Crystal record: Hf2Ti2Te3Se3 (Pm)

Hf2Ti2Te3Se3 was built from ZrTiTe3 (P21/m) by replacing Zr by Hf, then making a 1 + 1 superlattice of Te and Se (010) planes (on the ordered crystal's own axes).

How was it computed?
VASP relaxed the cell in PBEsol, with PBE PAW potentials (Ti_sv, Se, Te, Hf_pv), a 450 eV cutoff, Gaussian smearing of 0.1 eV. That geometry also served for TASK (VASP). A copy was also relaxed with the machine-learned potential SevenNet-l3i5.

Computing times, on virtual CPUs of a shared AMD EPYC server
Method | k-points | One run
PBEsol (VASP) | 8×5×3 | 2.5 min on 2 CPUs
r2SCAN (VASP) | 8×5×3 | 5.7 min on 2 CPUs
TASK (VASP) | 8×5×3 | 21 min on 2 CPUs
HSE12 (VASP) | 5×3×2 | 9.2 min on 16 CPUs
HSE06 (VASP) | 5×3×2 | 9.1 min on 16 CPUs
SevenNet-l3i5 | n/a | under 1 s on 1 CPU
One run is the wall time to compute the 10-atom cell from scratch, at fixed geometry with those k-points, plus any analysis of its bands, orbitals and charges, which differs between methods.

TASK is a meta-GGA for band gaps, whose exchange depends strongly on the kinetic energy density, with LDA correlation. The density of states is a broadened average over interpolated bands, and can be 20% or more from the value at the Fermi level itself.

Where are the atoms?
The crystal is monoclinic (Pm). Its primitive cell in fractional coordinates:
a, b, c = 3.68, 6.62, 9.755 Å; α, β, γ = 106.06°, 90°, 90°
Ti 0.25 0.6326 0.6423
Ti 0.75 0.3991 0.3532
Hf 0.25 0.7462 0.9983
Hf 0.75 0.2214 0.0076
Se 0.25 0.4795 0.173
Se 0.25 0.2678 0.484
Se 0.25 0.9988 0.8317
Te 0.75 0.4739 0.8052
Te 0.75 0.8046 0.5034
Te 0.75 0.9761 0.2013

What does the calculation predict?
Property | PBEsol | SevenNet-l3i5 | TASK
Formation energy (eV/atom) | −0.999 | −0.993 | n/a
Volume per atom (Å³) | 22.84 | 24.37 | n/a
Bulk modulus (GPa) | n/a | 40 | n/a
Density of states within 0.4 eV of E_F (states/eV per atom) | 0.64 | n/a | 0.54

It has no band gap in PBEsol, and the states at the Fermi level are mainly Ti d and Hf d.

What is known of its stability?
At 0 K, SevenNet-l3i5 finds no imaginary vibration in a supercell of 80 atoms.